Relaxed structures: TiRuAgAl

In TiRuAgAl, every Al atom was replaced by Cu or Ga. Each began in the structure of TiRuAgAl, and the atoms and the lattice relaxed within its symmetry.

TiRuAgAl (I-4m2), relaxed in RPBE (GPAW):
{"group": "I-4m2", "cell": {"a": 3.808, "c": 8.683}, "sites": [["Ag", "2c", 0, 0.5, 0.25], ["Al", "2d", 0, 0.5, 0.75], ["Ru", "2b", 0, 0, 0.5], ["Ti", "2a", 0, 0, 0]]}

TiRuAgCu (I-4m2), relaxed in RPBE (GPAW):
{"group": "I-4m2", "cell": {"a": 3.68, "c": 8.846}, "sites": [["Ag", "2c", 0, 0.5, 0.25], ["Cu", "2d", 0, 0.5, 0.75], ["Ru", "2b", 0, 0, 0.5], ["Ti", "2a", 0, 0, 0]]}

TiRuAgCu (I-4m2), relaxed in PBE (SIESTA):
{"group": "I-4m2", "cell": {"a": 3.653, "c": 8.759}, "sites": [["Ag", "2c", 0, 0.5, 0.25], ["Cu", "2d", 0, 0.5, 0.75], ["Ru", "2b", 0, 0, 0.5], ["Ti", "2a", 0, 0, 0]]}

TiRuAgGa (I-4m2), relaxed in RPBE (GPAW):
{"group": "I-4m2", "cell": {"a": 3.832, "c": 8.58}, "sites": [["Ag", "2c", 0, 0.5, 0.25], ["Ga", "2d", 0, 0.5, 0.75], ["Ru", "2b", 0, 0, 0.5], ["Ti", "2a", 0, 0, 0]]}

TiRuAgGa (I-4m2), relaxed in PBE (SIESTA):
{"group": "I-4m2", "cell": {"a": 3.807, "c": 8.54}, "sites": [["Ag", "2c", 0, 0.5, 0.25], ["Ga", "2d", 0, 0.5, 0.75], ["Ru", "2b", 0, 0, 0.5], ["Ti", "2a", 0, 0, 0]]}

TiRuAgGa (I-4m2), held on the lattice of TiRuAgAl, relaxed in PBEsol (our DFT code):
{"group": "I-4m2", "cell": {"a": 3.735, "c": 8.507}, "sites": [["Ag", "2c", 0, 0.5, 0.25], ["Ga", "2d", 0, 0.5, 0.75], ["Ru", "2b", 0, 0, 0.5], ["Ti", "2a", 0, 0, 0]]}

TiRuAgGa (I-4m2), held on the lattice of TiRuAgAl, relaxed in RPBE (GPAW):
{"group": "I-4m2", "cell": {"a": 3.807, "c": 8.683}, "sites": [["Ag", "2c", 0, 0.5, 0.25], ["Ga", "2d", 0, 0.5, 0.75], ["Ru", "2b", 0, 0, 0.5], ["Ti", "2a", 0, 0, 0]]}

TiRuAgGa (I-4m2), held on the lattice of TiRuAgAl, relaxed in PBE (SIESTA):
{"group": "I-4m2", "cell": {"a": 3.778, "c": 8.653}, "sites": [["Ag", "2c", 0, 0.5, 0.25], ["Ga", "2d", 0, 0.5, 0.75], ["Ru", "2b", 0, 0, 0.5], ["Ti", "2a", 0, 0, 0]]}
